Relaxed structures: Pb3SnS4

In Pb3SnS4, a fraction x of the Pb atoms was replaced by Hg. Every composition used one cell of 8 atoms with 3 of these sites, and the atoms and the lattice relaxed.

Pb3SnS4 (Cmmm), relaxed in PBE (CP2K):
{"group": "Cmmm", "cell": {"a": 8.452, "b": 11.953, "c": 4.226}, "sites": [["Pb", "2d", 0, 0, 0.5], ["Pb", "4e", 0.25, 0.25, 0], ["S", "4g", 0.2453, 0.5, 0], ["S", "4j", 0, 0.2524, 0.5], ["Sn", "2c", 0, 0.5, 0.5]]}

HgPb2SnS4 (P2/m), unstable to distortion according to a learned potential, relaxed in PBE (CP2K):
{"group": "P2/m", "cell": {"a": 7.214, "b": 4.147, "c": 7.222, "beta": 110.26}, "sites": [["Hg", "1c", 0, 0, 0.5], ["Pb", "1b", 0, 0.5, 0], ["Pb", "1d", 0.5, 0, 0], ["S", "2m", 0.254, 0, 0.2564], ["S", "2n", 0.2368, 0.5, 0.7322], ["Sn", "1h", 0.5, 0.5, 0.5]]}

Hg3SnS4 (Cmmm), unstable to distortion according to a learned potential, relaxed in PBEsol (our DFT code):
{"group": "Cmmm", "cell": {"a": 7.766, "b": 10.996, "c": 3.897}, "sites": [["Hg", "2d", 0, 0, 0.5], ["Hg", "4e", 0.25, 0.25, 0], ["S", "4g", 0.2447, 0.5, 0], ["S", "4j", 0, 0.2525, 0.5], ["Sn", "2c", 0, 0.5, 0.5]]}

Hg3SnS4 (Cmmm), unstable to distortion according to a learned potential, relaxed in r2SCAN (our DFT code):
{"group": "Cmmm", "cell": {"a": 7.894, "b": 11.136, "c": 3.921}, "sites": [["Hg", "2d", 0, 0, 0.5], ["Hg", "4e", 0.25, 0.25, 0], ["S", "4g", 0.2375, 0.5, 0], ["S", "4j", 0, 0.2572, 0.5], ["Sn", "2c", 0, 0.5, 0.5]]}

Hg3SnS4 (Cmmm), unstable to distortion according to a learned potential, relaxed in PBE (CP2K):
{"group": "Cmmm", "cell": {"a": 8.0, "b": 11.203, "c": 4.023}, "sites": [["Hg", "2d", 0, 0, 0.5], ["Hg", "4e", 0.25, 0.25, 0], ["S", "4g", 0.2471, 0.5, 0], ["S", "4j", 0, 0.2479, 0.5], ["Sn", "2c", 0, 0.5, 0.5]]}
